Relaxed structures: Ag5Pb2O6

In Ag5Pb2O6, every Ag atom was replaced by Na, Cu or Au. Each began in the structure of Ag5Pb2O6, and the atoms and the lattice relaxed within its symmetry.

Cu5Pb2O6 (P-31m), held on the lattice of Ag5Pb2O6, relaxed in PBE (VASP):
{"group": "P-31m", "cell": {"a": 6.056, "c": 6.503}, "sites": [["Cu", "2e", 0, 0, 0.2768], ["Cu", "3g", 0, 0.5, 0.5], ["O", "6k", 0, 0.3269, 0.743], ["Pb", "2c", "1/3", "2/3", 0]]}
